Relaxed structures: BaSrLaRuO6

Biaxial strain was applied to BaSrLaRuO6 in the (0001) plane. Positive strain is tensile. The atoms and the rest of the lattice relaxed, so that the only stress is the imposed one.

BaSrLaRuO6 (R3), spin-polarized, relaxed in PBE (Quantum ESPRESSO):
{"group": "R3", "cell": {"a": 6.107, "c": 14.473}, "sites": [["Ba", "3a", 0, 0, 0.7473], ["La", "3a", 0, 0, 0], ["O", "9b", 0.0371, 0.5962, 0.2437], ["O", "9b", 0.1268, 0.3732, 0.0852], ["Ru", "3a", 0, 0, 0.4999], ["Sr", "3a", 0, 0, 0.2662]]}

BaSrLaRuO6 (R3), -1.5% biaxial strain in the (0001) plane, spin-polarized, relaxed in PBE (Quantum ESPRESSO):
{"group": "R3", "cell": {"a": 6.016, "c": 14.701}, "sites": [["Ba", "3a", 0, 0, 0.75], ["La", "3a", 0, 0, 0.9998], ["O", "9b", 0.0345, 0.5952, 0.2427], ["O", "9b", 0.1277, 0.3706, 0.0864], ["Ru", "3a", 0, 0, 0.4998], ["Sr", "3a", 0, 0, 0.2631]]}

BaSrLaRuO6 (R3), -3% biaxial strain in the (0001) plane, spin-polarized, relaxed in PBE (Quantum ESPRESSO):
{"group": "R3", "cell": {"a": 5.924, "c": 15.401}, "sites": [["Ba", "3a", 0, 0, 0.2511], ["La", "3a", 0, 0, 0.0031], ["O", "9b", 0.0197, 0.4607, 0.2355], ["O", "9b", 0.1111, 0.7467, 0.0889], ["Ru", "3a", 0, 0, 0.4976], ["Sr", "3a", 0, 0, 0.7751]]}

BaSrLaRuO6 (R3), -4.5% biaxial strain in the (0001) plane, spin-polarized, relaxed in PBE (Quantum ESPRESSO):
{"group": "R3", "cell": {"a": 5.832, "c": 15.849}, "sites": [["Ba", "3a", 0, 0, 0.2421], ["La", "3a", 0, 0, 0.0024], ["O", "9b", 0.0166, 0.4654, 0.2346], ["O", "9b", 0.1136, 0.7554, 0.0916], ["Ru", "3a", 0, 0, 0.4975], ["Sr", "3a", 0, 0, 0.7792]]}

BaSrLaRuO6 (R3), -4.5% biaxial strain in the (0001) plane, other dimensions held, spin-polarized, relaxed in PBE (Quantum ESPRESSO):
{"group": "R3", "cell": {"a": 5.832, "c": 14.473}, "sites": [["Ba", "3a", 0, 0, 0.2514], ["La", "3a", 0, 0, 0.0022], ["O", "9b", 0.0279, 0.4573, 0.2424], ["O", "9b", 0.1021, 0.7347, 0.0886], ["Ru", "3a", 0, 0, 0.4993], ["Sr", "3a", 0, 0, 0.754]]}
